Relaxed structures: Ti3Ir2NiInAl2

In Ti3Ir2NiInAl2, every Ir atom was replaced by Zn or Au. Each began in the structure of Ti3Ir2NiInAl2, and the atoms and the lattice relaxed within its symmetry.

Ti3Ir2NiInAl2 (Amm2), relaxed in optPBE-vdW (VASP):
{"group": "Amm2", "cell": {"a": 3.075, "b": 12.599, "c": 7.289}, "sites": [["Al", "4e", 0.5, 0.1348, 0.7509], ["In", "2b", 0.5, 0, 0.3557], ["Ir", "4e", 0.5, 0.1708, 0.1086], ["Ni", "2a", 0, 0, 0.6447], ["Ti", "2a", 0, 0, 0.0015], ["Ti", "4d", 0, 0.1994, 0.4237]]}

Ti3Ir2NiInAl2 (Amm2), relaxed in HSE06 (our DFT code):
{"group": "Amm2", "cell": {"a": 3.033, "b": 12.483, "c": 7.213}, "sites": [["Al", "4e", 0.5, 0.1335, 0.7496], ["In", "2b", 0.5, 0, 0.3578], ["Ir", "4e", 0.5, 0.1701, 0.1096], ["Ni", "2a", 0, 0, 0.6435], ["Ti", "2a", 0, 0, 0.0043], ["Ti", "4d", 0, 0.2007, 0.4222]]}

Ti3Zn2NiInAl2 (Amm2), relaxed in PBEsol (our DFT code):
{"group": "Amm2", "cell": {"a": 3.061, "b": 12.514, "c": 7.131}, "sites": [["Al", "4e", 0.5, 0.1381, 0.2505], ["In", "2b", 0.5, 0, 0.6474], ["Ni", "2a", 0, 0, 0.3554], ["Ti", "2a", 0, 0, 0.0062], ["Ti", "4d", 0, 0.194, 0.5728], ["Zn", "4e", 0.5, 0.1682, 0.8881]]}

Ti3Zn2NiInAl2 (Amm2), relaxed in optPBE-vdW (VASP):
{"group": "Amm2", "cell": {"a": 3.104, "b": 12.717, "c": 7.24}, "sites": [["Al", "4e", 0.5, 0.1383, 0.2512], ["In", "2b", 0.5, 0, 0.6463], ["Ni", "2a", 0, 0, 0.3522], ["Ti", "2a", 0, 0, 0.0067], ["Ti", "4d", 0, 0.1939, 0.5728], ["Zn", "4e", 0.5, 0.1684, 0.8891]]}

Ti3Zn2NiInAl2 (Amm2), relaxed in HSE06 (our DFT code):
{"group": "Amm2", "cell": {"a": 3.042, "b": 12.681, "c": 7.208}, "sites": [["Al", "4e", 0.5, 0.1379, 0.2523], ["In", "2b", 0.5, 0, 0.6444], ["Ni", "2a", 0, 0, 0.3531], ["Ti", "2a", 0, 0, 0.0072], ["Ti", "4d", 0, 0.1943, 0.573], ["Zn", "4e", 0.5, 0.1678, 0.8882]]}

Ti3Au2NiInAl2 (Amm2), unstable to distortion according to a learned potential, relaxed in PBEsol (our DFT code):
{"group": "Amm2", "cell": {"a": 3.139, "b": 12.656, "c": 7.233}, "sites": [["Al", "4e", 0.5, 0.1329, 0.2513], ["Au", "4e", 0.5, 0.1694, 0.8881], ["In", "2b", 0.5, 0, 0.6432], ["Ni", "2a", 0, 0, 0.359], ["Ti", "2a", 0, 0, 0.011], ["Ti", "4d", 0, 0.1897, 0.5698]]}

Ti3Au2NiInAl2 (Amm2), unstable to distortion according to a learned potential, relaxed in optPBE-vdW (VASP):
{"group": "Amm2", "cell": {"a": 3.2, "b": 12.829, "c": 7.326}, "sites": [["Al", "4e", 0.5, 0.1327, 0.2519], ["Au", "4e", 0.5, 0.1699, 0.8893], ["In", "2b", 0.5, 0, 0.6424], ["Ni", "2a", 0, 0, 0.3563], ["Ti", "2a", 0, 0, 0.0117], ["Ti", "4d", 0, 0.1892, 0.5695]]}

Ti3Au2NiInAl2 (Amm2), unstable to distortion according to a learned potential, relaxed in HSE06 (our DFT code):
{"group": "Amm2", "cell": {"a": 3.087, "b": 12.831, "c": 7.329}, "sites": [["Al", "4e", 0.5, 0.1333, 0.2507], ["Au", "4e", 0.5, 0.169, 0.8877], ["In", "2b", 0.5, 0, 0.6451], ["Ni", "2a", 0, 0, 0.3589], ["Ti", "2a", 0, 0, 0.0137], ["Ti", "4d", 0, 0.1891, 0.5685]]}

Ti3Au2NiInAl2 (Amm2), held on the lattice of Ti3Ir2NiInAl2, relaxed in r2SCAN (our DFT code):
{"group": "Amm2", "cell": {"a": 3.046, "b": 12.506, "c": 7.229}, "sites": [["Al", "4e", 0.5, 0.134, 0.7495], ["Au", "4e", 0.5, 0.1688, 0.1125], ["In", "2b", 0.5, 0, 0.3559], ["Ni", "2a", 0, 0, 0.6404], ["Ti", "2a", 0, 0, 0.9867], ["Ti", "4d", 0, 0.1895, 0.4308]]}

Ti3Au2NiInAl2 (Amm2), held on the lattice of Ti3Ir2NiInAl2, relaxed in PBEsol (our DFT code):
{"group": "Amm2", "cell": {"a": 3.012, "b": 12.483, "c": 7.21}, "sites": [["Al", "4e", 0.5, 0.1349, 0.7501], ["Au", "4e", 0.5, 0.1687, 0.1124], ["In", "2b", 0.5, 0, 0.3545], ["Ni", "2a", 0, 0, 0.6404], ["Ti", "2a", 0, 0, 0.9868], ["Ti", "4d", 0, 0.189, 0.4308]]}

Ti3Au2NiInAl2 (Amm2), held on the lattice of Ti3Ir2NiInAl2, relaxed in optPBE-vdW (VASP):
{"group": "Amm2", "cell": {"a": 3.075, "b": 12.599, "c": 7.289}, "sites": [["Al", "4e", 0.5, 0.1344, 0.7495], ["Au", "4e", 0.5, 0.1692, 0.1116], ["In", "2b", 0.5, 0, 0.3557], ["Ni", "2a", 0, 0, 0.6424], ["Ti", "2a", 0, 0, 0.9867], ["Ti", "4d", 0, 0.1889, 0.4307]]}

Ti3Au2NiInAl2 (Amm2), held on the lattice of Ti3Ir2NiInAl2, relaxed in HSE06 (our DFT code):
{"group": "Amm2", "cell": {"a": 3.034, "b": 12.481, "c": 7.212}, "sites": [["Al", "4e", 0.5, 0.1334, 0.75], ["Au", "4e", 0.5, 0.1691, 0.1129], ["In", "2b", 0.5, 0, 0.3544], ["Ni", "2a", 0, 0, 0.639], ["Ti", "2a", 0, 0, 0.9868], ["Ti", "4d", 0, 0.1891, 0.4312]]}
